Relaxed structures: Cu2Al3

In Cu2Al3, one Al atom in 18 (11-fold site) was replaced by V, Nb or Ir. All runs used one cell of 30 atoms, in which the atoms and the lattice relaxed.

V substituting for Al (11-fold site) in Cu2Al3 (P-3m1), 1 in 18, spin-polarized, relaxed in r2SCAN:
{"group": "P31m", "cell": {"a": 7.126, "c": 9.97}, "sites": [["Al", "1a", 0, 0, 0.1753], ["Al", "2b", "1/3", "2/3", 0.1766], ["Al", "2b", "1/3", "2/3", 0.6765], ["Al", "3c", 0, 0.3238, 0.5084], ["Al", "3c", 0, 0.3327, 0.9953], ["Al", "3c", 0, 0.6643, 0.3242], ["Al", "3c", 0, 0.6733, 0.8219], ["Cu", "1a", 0, 0, 0.4143], ["Cu", "1a", 0, 0, 0.9297], ["Cu", "2b", "1/3", "2/3", 0.4232], ["Cu", "2b", "1/3", "2/3", 0.9229], ["Cu", "3c", 0, 0.6551, 0.575], ["Cu", "3c", 0, 0.6632, 0.0773], ["V", "1a", 0, 0, 0.6761]]}

V substituting for Al (11-fold site) in Cu2Al3 (P-3m1), 1 in 18, spin-polarized, relaxed in PBEsol:
{"group": "P31m", "cell": {"a": 7.113, "c": 9.936}, "sites": [["Al", "1a", 0, 0, 0.1744], ["Al", "2b", "1/3", "2/3", 0.1774], ["Al", "2b", "1/3", "2/3", 0.6775], ["Al", "3c", 0, 0.323, 0.5135], ["Al", "3c", 0, 0.3322, 0.9946], ["Al", "3c", 0, 0.6637, 0.3231], ["Al", "3c", 0, 0.6763, 0.8197], ["Cu", "1a", 0, 0, 0.4155], ["Cu", "1a", 0, 0, 0.9271], ["Cu", "2b", "1/3", "2/3", 0.4247], ["Cu", "2b", "1/3", "2/3", 0.924], ["Cu", "3c", 0, 0.6567, 0.5737], ["Cu", "3c", 0, 0.6619, 0.0753], ["V", "1a", 0, 0, 0.6758]]}

V substituting for Al (11-fold site) in Cu2Al3 (P-3m1), 1 in 18, spin-polarized, relaxed in HSE06:
{"group": "P31m", "cell": {"a": 7.18, "c": 10.003}, "sites": [["Al", "1a", 0, 0, 0.8229], ["Al", "2b", "1/3", "2/3", 0.3221], ["Al", "2b", "1/3", "2/3", 0.8221], ["Al", "3c", 0, 0.3252, 0.1801], ["Al", "3c", 0, 0.3362, 0.6771], ["Al", "3c", 0, 0.6669, 0.0064], ["Al", "3c", 0, 0.6777, 0.4889], ["Cu", "1a", 0, 0, 0.0663], ["Cu", "1a", 0, 0, 0.5848], ["Cu", "2b", "1/3", "2/3", 0.0756], ["Cu", "2b", "1/3", "2/3", 0.5749], ["Cu", "3c", 0, 0.3368, 0.9246], ["Cu", "3c", 0, 0.3472, 0.4274], ["V", "1a", 0, 0, 0.323]]}

Nb substituting for Al (11-fold site) in Cu2Al3 (P-3m1), 1 in 18, relaxed in r2SCAN:
{"group": "P31m", "cell": {"a": 7.14, "c": 10.025}, "sites": [["Al", "1a", 0, 0, 0.8264], ["Al", "2b", "1/3", "2/3", 0.324], ["Al", "2b", "1/3", "2/3", 0.8229], ["Al", "3c", 0, 0.3317, 0.1767], ["Al", "3c", 0, 0.3375, 0.6762], ["Al", "3c", 0, 0.6691, 0.0066], ["Al", "3c", 0, 0.6775, 0.4907], ["Cu", "1a", 0, 0, 0.0683], ["Cu", "1a", 0, 0, 0.5908], ["Cu", "2b", "1/3", "2/3", 0.0762], ["Cu", "2b", "1/3", "2/3", 0.5767], ["Cu", "3c", 0, 0.3402, 0.9226], ["Cu", "3c", 0, 0.3466, 0.4251], ["Nb", "1a", 0, 0, 0.3212]]}

Nb substituting for Al (11-fold site) in Cu2Al3 (P-3m1), 1 in 18, relaxed in PBEsol:
{"group": "P31m", "cell": {"a": 7.133, "c": 9.998}, "sites": [["Al", "1a", 0, 0, 0.1742], ["Al", "2b", "1/3", "2/3", 0.1778], ["Al", "2b", "1/3", "2/3", 0.6771], ["Al", "3c", 0, 0.3218, 0.5118], ["Al", "3c", 0, 0.3309, 0.9921], ["Al", "3c", 0, 0.6622, 0.3231], ["Al", "3c", 0, 0.6698, 0.8217], ["Cu", "1a", 0, 0, 0.4102], ["Cu", "1a", 0, 0, 0.9326], ["Cu", "2b", "1/3", "2/3", 0.425], ["Cu", "2b", "1/3", "2/3", 0.9251], ["Cu", "3c", 0, 0.6531, 0.5734], ["Cu", "3c", 0, 0.6594, 0.0759], ["Nb", "1a", 0, 0, 0.6788]]}

Nb substituting for Al (11-fold site) in Cu2Al3 (P-3m1), 1 in 18, relaxed in HSE06:
{"group": "P31m", "cell": {"a": 7.199, "c": 10.041}, "sites": [["Al", "1a", 0, 0, 0.1753], ["Al", "2b", "1/3", "2/3", 0.1783], ["Al", "2b", "1/3", "2/3", 0.6775], ["Al", "3c", 0, 0.3197, 0.5166], ["Al", "3c", 0, 0.3304, 0.989], ["Al", "3c", 0, 0.6608, 0.3223], ["Al", "3c", 0, 0.6712, 0.8201], ["Cu", "1a", 0, 0, 0.4114], ["Cu", "1a", 0, 0, 0.9355], ["Cu", "2b", "1/3", "2/3", 0.4257], ["Cu", "2b", "1/3", "2/3", 0.9256], ["Cu", "3c", 0, 0.651, 0.5715], ["Cu", "3c", 0, 0.6585, 0.0749], ["Nb", "1a", 0, 0, 0.6809]]}

Ir substituting for Al (11-fold site) in Cu2Al3 (P-3m1), 1 in 18, relaxed in r2SCAN:
{"group": "P31m", "cell": {"a": 7.128, "c": 9.895}, "sites": [["Al", "1a", 0, 0, 0.8233], ["Al", "2b", "1/3", "2/3", 0.3212], ["Al", "2b", "1/3", "2/3", 0.8235], ["Al", "3c", 0, 0.3051, 0.1883], ["Al", "3c", 0, 0.3348, 0.6785], ["Al", "3c", 0, 0.6629, 0.0034], ["Al", "3c", 0, 0.6938, 0.4714], ["Cu", "1a", 0, 0, 0.0616], ["Cu", "1a", 0, 0, 0.5896], ["Cu", "2b", "1/3", "2/3", 0.0785], ["Cu", "2b", "1/3", "2/3", 0.5731], ["Cu", "3c", 0, 0.3338, 0.929], ["Cu", "3c", 0, 0.3633, 0.4311], ["Ir", "1a", 0, 0, 0.3277]]}

Ir substituting for Al (11-fold site) in Cu2Al3 (P-3m1), 1 in 18, relaxed in PBEsol:
{"group": "P31m", "cell": {"a": 7.119, "c": 9.878}, "sites": [["Al", "1a", 0, 0, 0.8231], ["Al", "2b", "1/3", "2/3", 0.3204], ["Al", "2b", "1/3", "2/3", 0.8229], ["Al", "3c", 0, 0.3049, 0.1888], ["Al", "3c", 0, 0.3352, 0.679], ["Al", "3c", 0, 0.6627, 0.0039], ["Al", "3c", 0, 0.6936, 0.4709], ["Cu", "1a", 0, 0, 0.0614], ["Cu", "1a", 0, 0, 0.5892], ["Cu", "2b", "1/3", "2/3", 0.0776], ["Cu", "2b", "1/3", "2/3", 0.5721], ["Cu", "3c", 0, 0.3336, 0.9299], ["Cu", "3c", 0, 0.363, 0.4316], ["Ir", "1a", 0, 0, 0.3278]]}

Ir substituting for Al (11-fold site) in Cu2Al3 (P-3m1), 1 in 18, relaxed in HSE06:
{"group": "P31m", "cell": {"a": 7.179, "c": 9.931}, "sites": [["Al", "1a", 0, 0, 0.8223], ["Al", "2b", "1/3", "2/3", 0.3206], ["Al", "2b", "1/3", "2/3", 0.8229], ["Al", "3c", 0, 0.3022, 0.191], ["Al", "3c", 0, 0.3356, 0.6807], ["Al", "3c", 0, 0.6627, 0.004], ["Al", "3c", 0, 0.6952, 0.464], ["Cu", "1a", 0, 0, 0.0602], ["Cu", "1a", 0, 0, 0.588], ["Cu", "2b", "1/3", "2/3", 0.0778], ["Cu", "2b", "1/3", "2/3", 0.5724], ["Cu", "3c", 0, 0.3337, 0.9316], ["Cu", "3c", 0, 0.3632, 0.4338], ["Ir", "1a", 0, 0, 0.3268]]}
